Computed properties of LiH3SO (C2/m)

This crystal was derived from LiH3O2 (C2/m) by replacing 50% of the O by S in an ordered pattern.

HSE06+D3: hybrid DFT (VASP), gave the structure
r2SCAN+D3(BJ): meta-GGA DFT (VASP), relaxed for itself

Computing times, on virtual CPUs of a shared Intel Xeon server
Method | k-points | One run
HSE06+D3 (VASP) | 3×3×5 | not given
r2SCAN+D3(BJ) (VASP) | 5×5×8 | not given
r2SCAN+D3(BJ) (GPAW) | 5×5×8 | 3.6 min on 8 CPUs
HSEsol (VASP) | 3×3×5 | not given
RPA@r2SCAN (VASP) | n/a | not given
HSE06+BSE (VASP) | 4×4×8 | not given
One run is the wall time to compute the 12-atom cell from scratch, at fixed geometry with those k-points, plus any analysis of its bands, orbitals and charges, which differs between methods. Semilocal runs correct the energies, forces and stresses of HSE06+D3 (VASP) for a coarse k-mesh, and a single run's time leaves them out. The time of a method with +BSE in its name includes its semilocal bands and screening, but not the run whose gap it borrows. The RPA's time for a cell covers about twenty starts of its program, on the primitive cell and several k-meshes, which count as one run.

The cell's proportions changed by 26% as it relaxed. A machine-learned potential finds that this structure, once disturbed, distorts and gains at least 97 meV per atom. The formation energy's elemental references include the S8 molecule. HSE06+D3 (VASP): In tests on layered crystals, this functional mostly had a layer's own lattice within 1%, but put the layers 2 to 3% too far apart. The HSE06+D3 k-mesh is coarse, which can put its gap about 0.05 eV off.

Property | Method and value
Band gap (eV) | HSE06+D3 gives 5.65, r2SCAN+D3(BJ) gives 4.80
Formation energy (eV/atom) | r2SCAN+D3(BJ) gives −0.898
Volume per atom (Å³) | HSE06+D3 gives 11.43, r2SCAN+D3(BJ) gives 10.97
Harmonic-mean electron mass (m_e) | HSE06+D3 gives 0.520, r2SCAN+D3(BJ) gives 0.512

In HSE06+D3 the gap is indirect. Excitons were added by the Bethe-Salpeter equation (HSE06+BSE, in VASP), on PBEsol bands moved rigidly to the gap of HSE06+D3. In tests, such excitons' binding energies lay up to 35% above those of published calculations. The ions are held still. In a polar crystal their screening weakens the real binding, at times severalfold if it is well under 1 eV. The equation's k-mesh and limited bands can put its refractive index 5% off, or 10% near the absorption edge. HSE06's gap is often 1 to 3 eV too narrow in a wide-gap crystal, and about 1 eV in a thin film, which puts the excitons too low by as much, and an index up to 15% too high. In HSE06+BSE, the lowest direct exciton's binding energy is 0.97 eV, the lowest bright exciton's energy is 4.90 eV and the mean refractive index at 589 nm is 1.86. The binding energy counts from the smallest direct gap, and that exciton is dark or weak.

At 0 K, the machine-learned potential MACE-MPA-0+D3(BJ) finds it unstable, with imaginary vibration at the zone centre (down to 210i cm⁻¹). The RPA's numerical error is about 5 meV per atom in a crystal with a clear gap and 15 in one without, or at times three times that, so it doesn't resolve smaller differences. In RPA@r2SCAN (VASP), at the HSE06+D3 geometry, this crystal's formation energy from the elements is −0.855 eV/atom.

The crystal is monoclinic (C2/m). Its primitive cell in extended XYZ format, in Å:
12
Lattice="6.0669 -0.2128 -0.1658 -0.9225 6.0002 -0.1658 -0.8571 -0.9642 3.8445" pbc="T T T"
H 0.507 0.571 3.334
H 3.78 4.253 0.179
H 3.545 2.314 2.345
H 0.742 2.509 1.168
H 2.405 1.031 1.168
H 1.883 3.792 2.345
Li 5.161 0.593 -0.166
Li -0.016 5.195 -0.166
S 3.665 1.059 1.756
S 0.622 3.764 1.756
O 0.962 1.083 0.239
O 3.325 3.741 3.274